Relaxed structures: In7AlAs5Sb3

One point defect at a time was put into In7AlAs5Sb3: In-on-As antisite (site 3 of 5); In vacancy (site 7 of 7); In interstitial. The perfect cell has 32 atoms. Its lattice was held, and the atoms relaxed.

In7AlAs5Sb3 (Pm), relaxed in r2SCAN:
{"group": "Pm", "cell": {"a": 7.63, "b": 4.405, "c": 14.578, "beta": 99.95}, "sites": [["Al", "1b", 0.7041, 0.5, 0.5704], ["As", "1a", 0.2454, 0, 0.7483], ["As", "1a", 0.7572, 0, 0.253], ["As", "1a", 0.9943, 0, 0.9936], ["As", "1b", 0.7532, 0.5, 0.7423], ["As", "1b", 0.9861, 0.5, 0.5073], ["In", "1a", 0.1747, 0, 0.5643], ["In", "1a", 0.4527, 0, 0.3136], ["In", "1a", 0.7025, 0, 0.068], ["In", "1a", 0.9325, 0, 0.8084], ["In", "1b", 0.1718, 0.5, 0.0541], ["In", "1b", 0.4374, 0.5, 0.799], ["In", "1b", 0.9257, 0.5, 0.3222], ["Sb", "1a", 0.517, 0, 0.5102], ["Sb", "1b", 0.2435, 0.5, 0.2499], ["Sb", "1b", 0.5019, 0.5, 0.9955]]}

In7AlAs5Sb3 (Pm), relaxed in PBEsol:
{"group": "Pm", "cell": {"a": 7.599, "b": 4.387, "c": 14.517, "beta": 99.97}, "sites": [["Al", "1a", 0.7037, 0, 0.5702], ["As", "1a", 0.7533, 0, 0.7426], ["As", "1a", 0.9868, 0, 0.5072], ["As", "1b", 0.2454, 0.5, 0.7485], ["As", "1b", 0.7573, 0.5, 0.253], ["As", "1b", 0.9945, 0.5, 0.9938], ["In", "1a", 0.1721, 0, 0.0541], ["In", "1a", 0.4375, 0, 0.7989], ["In", "1a", 0.9257, 0, 0.3222], ["In", "1b", 0.1747, 0.5, 0.5643], ["In", "1b", 0.4526, 0.5, 0.3134], ["In", "1b", 0.7025, 0.5, 0.0679], ["In", "1b", 0.9325, 0.5, 0.8085], ["Sb", "1a", 0.2433, 0, 0.2499], ["Sb", "1a", 0.5018, 0, 0.9954], ["Sb", "1b", 0.5162, 0.5, 0.51]]}

A neutral In-on-As antisite (site 3 of 5) in In7AlAs5Sb3 (Pm), 32-atom cell, spin-polarized, relaxed in r2SCAN:
32
Lattice="0 -8.8107 0 7.6305 -4.4053 0.0063 -2.5315 -4.4053 14.3561" pbc="T T T"
In 1.167 -6.61 0.785
In 1.167 -2.201 0.785
In 5.171 -4.405 0.965
In 5.158 -8.811 1.08
As 5.131 -13.216 3.616
Sb 1.225 -6.612 3.591
Sb 1.225 -2.199 3.591
As 5.122 -8.811 3.673
In 2.653 -8.811 4.515
In 2.657 -4.405 4.494
In 6.238 -11.013 4.601
In 6.238 -6.609 4.601
As 6.24 -11.003 7.233
As 6.24 -6.618 7.233
Sb 2.661 -13.216 7.318
Sb 2.663 -8.811 7.315
In -0.111 -8.811 8.031
In -0.097 -4.405 8.049
Al 3.944 -11.012 8.159
Al 3.944 -6.61 8.159
As 3.909 -11.016 10.644
As 3.909 -6.606 10.644
As -0.022 -4.405 10.706
In -0.036 -8.811 10.754
In 1.396 -11.116 11.517
In 1.396 -6.506 11.517
In 5.083 -8.811 11.627
In 4.97 -13.216 11.731
Sb 1.31 -15.388 14.31
As 5.015 -13.216 14.349
Sb 1.31 -11.044 14.31
As 5.065 -8.811 14.274

A neutral In-on-As antisite (site 3 of 5) in In7AlAs5Sb3 (Pm), 32-atom cell, spin-polarized, relaxed in PBEsol:
32
Lattice="0 -8.7733 0 7.5991 -4.3866 0.005 -2.5235 -4.3866 14.2958" pbc="T T T"
In 1.166 -6.581 0.779
In 1.166 -2.192 0.779
In 5.145 -4.387 0.956
In 5.134 -8.773 1.082
As 5.108 -13.16 3.596
Sb 1.218 -6.583 3.573
Sb 1.218 -2.191 3.573
As 5.095 -8.773 3.665
In 2.632 -8.773 4.5
In 2.644 -4.387 4.473
In 6.212 -10.969 4.579
In 6.212 -6.578 4.579
As 6.225 -10.961 7.203
As 6.225 -6.585 7.203
Sb 2.643 -13.16 7.284
Sb 2.647 -8.773 7.291
In -0.108 -8.773 8.009
In -0.1 -4.387 8.014
Al 3.928 -10.968 8.118
Al 3.928 -6.579 8.118
As 3.897 -10.965 10.598
As 3.897 -6.581 10.598
In -0.045 -8.773 10.733
As -0.025 -4.387 10.657
In 1.395 -11.073 11.457
In 1.395 -6.474 11.457
In 5.064 -8.773 11.584
In 4.93 -13.16 11.683
Sb 1.304 -15.32 14.238
Sb 1.304 -10.999 14.238
As 5.042 -8.773 14.219
As 4.99 -13.16 14.289

A neutral In vacancy (site 7 of 7) in In7AlAs5Sb3 (Pm), 32-atom cell, spin-polarized, relaxed in r2SCAN:
31
Lattice="0 -8.8107 0 7.6305 -4.4053 0.0063 -2.5315 -4.4053 14.3561" pbc="T T T"
Sb 4.105 -6.608 0.192
In 1.382 -6.608 0.827
In 4.996 -9.386 0.927
In 4.996 -3.83 0.927
In 0.704 -2.203 0.953
As 5.169 -13.201 3.638
As 5.169 -8.826 3.638
Sb 1.269 -11.013 3.689
Sb 1.202 -6.608 3.655
In 2.714 -8.767 4.537
In 2.714 -4.449 4.537
In 6.206 -11.013 4.722
In 6.232 -6.608 4.679
As 6.238 -15.419 7.414
Sb 2.671 -13.204 7.378
As 6.256 -11.013 7.389
Sb 2.671 -8.823 7.378
In -0.063 -8.801 8.169
In -0.063 -4.415 8.169
Al 3.942 -11.013 8.281
Al 3.896 -6.608 8.266
As 3.867 -11.013 10.747
As 3.839 -15.419 10.766
As 0.045 -13.238 10.841
As 0.045 -8.788 10.841
In 5.1 -13.18 11.714
In 1.363 -11.013 11.749
In 5.1 -8.847 11.714
Sb 1.33 -6.608 11.911
As 5.034 -17.518 14.351
As 5.034 -13.32 14.351

A neutral In vacancy (site 7 of 7) in In7AlAs5Sb3 (Pm), 32-atom cell, spin-polarized, relaxed in PBEsol:
31
Lattice="0 -8.7733 0 7.5991 -4.3866 0.005 -2.5235 -4.3866 14.2958" pbc="T T T"
Sb 4.121 -6.58 0.2
In 1.397 -6.58 0.819
In 4.963 -9.352 0.885
In 4.963 -3.808 0.885
In 0.698 -2.193 0.957
As 5.138 -13.145 3.588
As 5.138 -8.788 3.588
Sb 1.18 -6.58 3.633
Sb 1.253 -10.967 3.688
In 2.697 -8.724 4.51
In 2.697 -4.436 4.51
In 6.16 -10.967 4.689
In 6.192 -6.58 4.656
Sb 2.655 -13.146 7.339
As 6.233 -10.967 7.347
Sb 2.655 -8.787 7.339
As 6.209 -15.353 7.391
In -0.062 -8.762 8.141
In -0.062 -4.398 8.141
Al 3.924 -10.967 8.244
Al 3.866 -6.58 8.239
As 3.826 -15.353 10.739
As 3.85 -10.967 10.708
As 0.057 -13.189 10.809
As 0.057 -8.744 10.809
In 5.089 -13.122 11.666
In 1.356 -10.967 11.707
In 5.089 -8.811 11.666
Sb 1.343 -6.58 11.925
As 5.008 -17.434 14.295
As 5.008 -13.272 14.295

A neutral In interstitial in In7AlAs5Sb3 (Pm), 32-atom cell, relaxed in r2SCAN:
33
Lattice="0 -8.8107 0 7.6305 -4.4053 0.0063 -2.5315 -4.4053 14.3561" pbc="T T T"
In 1.196 -2.203 0.589
In 1.175 -6.608 0.738
In 5.19 -8.799 0.955
In 5.19 -4.417 0.955
Sb 1.22 -2.203 3.411
As 5.145 -13.188 3.607
As 5.145 -8.838 3.607
Sb 1.193 -6.608 3.559
In 2.675 -8.771 4.45
In 2.675 -4.445 4.45
In 6.237 -11.013 4.638
In 6.168 -6.608 4.56
In 1.223 -11.013 6.364
As 6.195 -11.013 7.283
As 6.198 -6.608 7.317
Sb 2.719 -13.332 7.375
Sb 2.719 -8.694 7.375
Al 3.921 -11.013 8.231
In -0.134 -8.731 8.18
In -0.134 -4.485 8.18
Al 3.998 -6.608 8.377
As 3.863 -11.013 10.682
As 3.875 -15.419 10.778
As -0.018 -8.81 10.796
As -0.018 -4.406 10.796
In 1.317 -11.013 11.475
In 1.307 -6.608 11.482
In 5.073 -13.201 11.624
In 5.073 -8.826 11.624
Sb 1.356 -15.419 14.281
As 5.066 -13.227 14.26
Sb 1.311 -11.013 14.29
As 5.066 -8.8 14.26

A neutral In interstitial in In7AlAs5Sb3 (Pm), 32-atom cell, relaxed in PBEsol:
33
Lattice="0 -8.7733 0 7.5991 -4.3866 0.005 -2.5235 -4.3866 14.2958" pbc="T T T"
In 1.2 -2.193 0.572
In 1.17 -6.58 0.734
In 5.166 -8.757 0.957
In 5.166 -4.403 0.957
Sb 1.214 -2.193 3.382
Sb 1.184 -6.58 3.54
As 5.124 -13.133 3.595
As 5.124 -8.801 3.595
In 2.658 -8.736 4.433
In 2.658 -4.424 4.433
In 6.152 -6.58 4.542
In 6.212 -10.967 4.619
In 1.23 -10.967 6.328
As 6.169 -10.967 7.25
Sb 2.704 -13.292 7.342
Sb 2.704 -8.641 7.342
As 6.178 -6.58 7.281
In -0.131 -8.698 8.137
In -0.131 -4.462 8.137
Al 3.886 -10.967 8.179
Al 3.992 -6.58 8.365
As 3.841 -10.967 10.632
As -0.022 -8.776 10.75
As -0.022 -4.383 10.75
As 3.853 -15.353 10.762
In 1.311 -10.967 11.426
In 1.289 -6.58 11.429
In 5.05 -13.137 11.576
In 5.05 -8.796 11.576
Sb 1.358 -15.353 14.218
As 5.042 -13.169 14.203
Sb 1.3 -10.967 14.227
As 5.042 -8.764 14.203
